Relaxed structures: In2GaSe2S

Sheets with different numbers of layers were taken from layered In2GaSe2S, stacked as in the bulk. Each sheet stands free in vacuum, and its atoms and in-plane lattice relaxed.

A sheet of In2GaSe2S (Cm), 1 layer, relaxed in PBE+D3(BJ) (VASP):
12
Lattice="3.8776 0 0 -1.9388 10.0828 0 0 0 18.2529" pbc="T T F"
S 0 4.585 6.482
Se 1.939 7.841 6.5
S 1.939 1.032 6.597
Ga 0 0.013 7.613
Ga 0 6.674 7.601
In 1.939 3.394 7.658
In 0 0.018 10.244
In 0 6.685 10.233
In 1.939 3.374 10.443
Se 1.939 7.839 11.582
Se 1.939 1.071 11.685
Se 0 4.534 11.772

A sheet of In2GaSe2S (Cm), 2 layers, relaxed in PBE+D3(BJ) (VASP):
24
Lattice="3.8805 0 0 -1.9402 10.0931 0 0 0 26.3804" pbc="T T F"
S 0 4.593 6.472
Se 1.94 7.85 6.497
S 1.94 1.033 6.586
Ga 0 0.017 7.602
In 1.94 3.398 7.641
Ga 0 6.681 7.594
In 0 0.024 10.233
In 0 6.695 10.226
In 1.94 3.378 10.423
Se 1.94 7.853 11.566
Se 1.94 1.081 11.666
Se 0 4.535 11.747
S 1.94 5.721 14.637
S 0 2.153 14.731
Se 0 8.964 14.653
Ga 1.94 1.133 15.746
In 0 4.516 15.789
Ga 1.94 7.807 15.757
In 1.94 1.141 18.376
In 1.94 7.817 18.385
In 0 4.499 18.572
Se 0 8.977 19.727
Se 0 2.196 19.815
Se 1.94 5.655 19.907
